Relaxed structures: IrB

In IrB, every Ir atom was replaced by Co or Rh. Each began in the structure of IrB, and the atoms and the lattice relaxed within its symmetry.

IrB (P63/mmc), relaxed in LDA (GPAW):
{"group": "P6_3/mmc", "cell": {"a": 3.459, "c": 3.897}, "sites": [["B", "2a", 0, 0, 0], ["Ir", "2c", "1/3", "2/3", 0.25]]}

IrB (P63/mmc), relaxed in MS-PBEl (VASP):
{"group": "P6_3/mmc", "cell": {"a": 3.488, "c": 3.921}, "sites": [["B", "2a", 0, 0, 0], ["Ir", "2c", "1/3", "2/3", 0.25]]}

CoB (P63/mmc), relaxed in r2SCAN (VASP):
{"group": "P6_3/mmc", "cell": {"a": 3.133, "c": 3.769}, "sites": [["B", "2a", 0, 0, 0], ["Co", "2c", "1/3", "2/3", 0.25]]}

CoB (P63/mmc), relaxed in LDA (GPAW):
{"group": "P6_3/mmc", "cell": {"a": 3.106, "c": 3.727}, "sites": [["B", "2a", 0, 0, 0], ["Co", "2c", "1/3", "2/3", 0.25]]}

CoB (P63/mmc), relaxed in MS-PBEl (VASP):
{"group": "P6_3/mmc", "cell": {"a": 3.134, "c": 3.77}, "sites": [["B", "2a", 0, 0, 0], ["Co", "2c", "1/3", "2/3", 0.25]]}

RhB (P63/mmc), relaxed in r2SCAN (VASP):
{"group": "P6_3/mmc", "cell": {"a": 3.366, "c": 4.126}, "sites": [["B", "2a", 0, 0, 0], ["Rh", "2c", "1/3", "2/3", 0.25]]}

RhB (P63/mmc), relaxed in LDA (GPAW):
{"group": "P6_3/mmc", "cell": {"a": 3.344, "c": 4.053}, "sites": [["B", "2a", 0, 0, 0], ["Rh", "2c", "1/3", "2/3", 0.25]]}

RhB (P63/mmc), relaxed in MS-PBEl (VASP):
{"group": "P6_3/mmc", "cell": {"a": 3.362, "c": 4.124}, "sites": [["B", "2a", 0, 0, 0], ["Rh", "2c", "1/3", "2/3", 0.25]]}

CoB (P63/mmc), held on the lattice of IrB, spin-polarized, relaxed in r2SCAN (VASP):
{"group": "P6_3/mmc", "cell": {"a": 3.483, "c": 3.994}, "sites": [["B", "2a", 0, 0, 0], ["Co", "2c", "1/3", "2/3", 0.25]]}

CoB (P63/mmc), held on the lattice of IrB, spin-polarized, relaxed in PBEsol (VASP):
{"group": "P6_3/mmc", "cell": {"a": 3.483, "c": 3.939}, "sites": [["B", "2a", 0, 0, 0], ["Co", "2c", "1/3", "2/3", 0.25]]}

CoB (P63/mmc), held on the lattice of IrB, spin-polarized, relaxed in LDA (GPAW):
{"group": "P6_3/mmc", "cell": {"a": 3.459, "c": 3.897}, "sites": [["B", "2a", 0, 0, 0], ["Co", "2c", "1/3", "2/3", 0.25]]}

CoB (P63/mmc), held on the lattice of IrB, spin-polarized, relaxed in MS-PBEl (VASP):
{"group": "P6_3/mmc", "cell": {"a": 3.488, "c": 3.921}, "sites": [["B", "2a", 0, 0, 0], ["Co", "2c", "1/3", "2/3", 0.25]]}
